Relaxed structures: ScWF6

In ScWF6, every Sc atom was replaced by Y, La, Yb or Lu. Each began in the structure of ScWF6, and the atoms and the lattice relaxed within its symmetry.

ScWF6 (Fm-3m), relaxed in LDA (VASP):
{"group": "Fm-3m", "cell": {"a": 7.999}, "sites": [["F", "24e", 0, 0, 0.2509], ["Sc", "4a", 0, 0, 0], ["W", "4b", 0, 0, 0.5]]}

ScWF6 (Fm-3m), relaxed in OFR2 (VASP):
{"group": "Fm-3m", "cell": {"a": 8.081}, "sites": [["F", "24e", 0, 0, 0.2506], ["Sc", "4a", 0, 0, 0], ["W", "4b", 0, 0, 0.5]]}

ScWF6 (Fm-3m), relaxed in r2SCAN+SOC (our DFT code):
{"group": "Fm-3m", "cell": {"a": 8.106}, "sites": [["F", "24e", 0, 0, 0.2503], ["Sc", "4a", 0, 0, 0], ["W", "4b", 0, 0, 0.5]]}

ScWF6 (Fm-3m), relaxed in HSE06 (our DFT code):
{"group": "Fm-3m", "cell": {"a": 8.091}, "sites": [["F", "24e", 0, 0, 0.2504], ["Sc", "4a", 0, 0, 0], ["W", "4b", 0, 0, 0.5]]}

ScWF6 (Fm-3m), relaxed in vdW-DF-cx (SIESTA):
{"group": "Fm-3m", "cell": {"a": 8.116}, "sites": [["F", "24e", 0, 0, 0.2509], ["Sc", "4a", 0, 0, 0], ["W", "4b", 0, 0, 0.5]]}

YWF6 (Fm-3m), relaxed in OFR2 (VASP):
{"group": "Fm-3m", "cell": {"a": 8.389}, "sites": [["F", "24e", 0, 0, 0.2577], ["W", "4b", 0, 0, 0.5], ["Y", "4a", 0, 0, 0]]}

YWF6 (Fm-3m), relaxed in r2SCAN+SOC (our DFT code):
{"group": "Fm-3m", "cell": {"a": 8.434}, "sites": [["F", "24e", 0, 0, 0.2578], ["W", "4b", 0, 0, 0.5], ["Y", "4a", 0, 0, 0]]}

YWF6 (Fm-3m), relaxed in HSE06 (our DFT code):
{"group": "Fm-3m", "cell": {"a": 8.414}, "sites": [["F", "24e", 0, 0, 0.2583], ["W", "4b", 0, 0, 0.5], ["Y", "4a", 0, 0, 0]]}

LaWF6 (Fm-3m), relaxed in PBEsol (our DFT code):
{"group": "Fm-3m", "cell": {"a": 8.7}, "sites": [["F", "24e", 0, 0, 0.2681], ["La", "4a", 0, 0, 0], ["W", "4b", 0, 0, 0.5]]}

LaWF6 (Fm-3m), relaxed in OFR2 (VASP):
{"group": "Fm-3m", "cell": {"a": 8.697}, "sites": [["F", "24e", 0, 0, 0.2668], ["La", "4a", 0, 0, 0], ["W", "4b", 0, 0, 0.5]]}

LaWF6 (Fm-3m), relaxed in r2SCAN+SOC (our DFT code):
{"group": "Fm-3m", "cell": {"a": 8.763}, "sites": [["F", "24e", 0, 0, 0.2675], ["La", "4a", 0, 0, 0], ["W", "4b", 0, 0, 0.5]]}

LaWF6 (Fm-3m), relaxed in HSE06 (our DFT code):
{"group": "Fm-3m", "cell": {"a": 8.736}, "sites": [["F", "24e", 0, 0, 0.2675], ["La", "4a", 0, 0, 0], ["W", "4b", 0, 0, 0.5]]}

YbWF6 (Fm-3m), relaxed in PBEsol (our DFT code):
{"group": "Fm-3m", "cell": {"a": 8.414}, "sites": [["F", "24e", 0, 0, 0.2648], ["W", "4b", 0, 0, 0.5], ["Yb", "4a", 0, 0, 0]]}

YbWF6 (Fm-3m), relaxed in OFR2 (VASP):
{"group": "Fm-3m", "cell": {"a": 8.269}, "sites": [["F", "24e", 0, 0, 0.2621], ["W", "4b", 0, 0, 0.5], ["Yb", "4a", 0, 0, 0]]}

YbWF6 (Fm-3m), relaxed in r2SCAN+SOC (our DFT code):
{"group": "Fm-3m", "cell": {"a": 8.433}, "sites": [["F", "24e", 0, 0, 0.2638], ["W", "4b", 0, 0, 0.5], ["Yb", "4a", 0, 0, 0]]}

YbWF6 (Fm-3m), relaxed in HSE06 (our DFT code):
{"group": "Fm-3m", "cell": {"a": 8.539}, "sites": [["F", "24e", 0, 0, 0.2701], ["W", "4b", 0, 0, 0.5], ["Yb", "4a", 0, 0, 0]]}

LuWF6 (Fm-3m), relaxed in LDA (VASP):
{"group": "Fm-3m", "cell": {"a": 8.24}, "sites": [["F", "24e", 0, 0, 0.2556], ["Lu", "4a", 0, 0, 0], ["W", "4b", 0, 0, 0.5]]}

LuWF6 (Fm-3m), relaxed in OFR2 (VASP):
{"group": "Fm-3m", "cell": {"a": 8.319}, "sites": [["F", "24e", 0, 0, 0.2552], ["Lu", "4a", 0, 0, 0], ["W", "4b", 0, 0, 0.5]]}

LuWF6 (Fm-3m), relaxed in r2SCAN+SOC (our DFT code):
{"group": "Fm-3m", "cell": {"a": 8.347}, "sites": [["F", "24e", 0, 0, 0.2549], ["Lu", "4a", 0, 0, 0], ["W", "4b", 0, 0, 0.5]]}

LuWF6 (Fm-3m), relaxed in HSE06 (our DFT code):
{"group": "Fm-3m", "cell": {"a": 8.349}, "sites": [["F", "24e", 0, 0, 0.2559], ["Lu", "4a", 0, 0, 0], ["W", "4b", 0, 0, 0.5]]}

LuWF6 (Fm-3m), relaxed in vdW-DF-cx (SIESTA):
{"group": "Fm-3m", "cell": {"a": 8.359}, "sites": [["F", "24e", 0, 0, 0.2555], ["Lu", "4a", 0, 0, 0], ["W", "4b", 0, 0, 0.5]]}

LaWF6 (Fm-3m), held on the lattice of ScWF6, relaxed in r2SCAN (our DFT code):
{"group": "Fm-3m", "cell": {"a": 8.093}, "sites": [["F", "24e", 0, 0, 0.2648], ["La", "4a", 0, 0, 0], ["W", "4b", 0, 0, 0.5]]}

LaWF6 (Fm-3m), held on the lattice of ScWF6, relaxed in PBEsol (our DFT code):
{"group": "Fm-3m", "cell": {"a": 8.067}, "sites": [["F", "24e", 0, 0, 0.2645], ["La", "4a", 0, 0, 0], ["W", "4b", 0, 0, 0.5]]}

LaWF6 (Fm-3m), held on the lattice of ScWF6, relaxed in OFR2 (VASP):
{"group": "Fm-3m", "cell": {"a": 8.079}, "sites": [["F", "24e", 0, 0, 0.2636], ["La", "4a", 0, 0, 0], ["W", "4b", 0, 0, 0.5]]}

LaWF6 (Fm-3m), held on the lattice of ScWF6, relaxed in r2SCAN+SOC (our DFT code):
{"group": "Fm-3m", "cell": {"a": 8.105}, "sites": [["F", "24e", 0, 0, 0.2645], ["La", "4a", 0, 0, 0], ["W", "4b", 0, 0, 0.5]]}

LaWF6 (Fm-3m), held on the lattice of ScWF6, relaxed in HSE06 (our DFT code):
{"group": "Fm-3m", "cell": {"a": 8.091}, "sites": [["F", "24e", 0, 0, 0.2646], ["La", "4a", 0, 0, 0], ["W", "4b", 0, 0, 0.5]]}
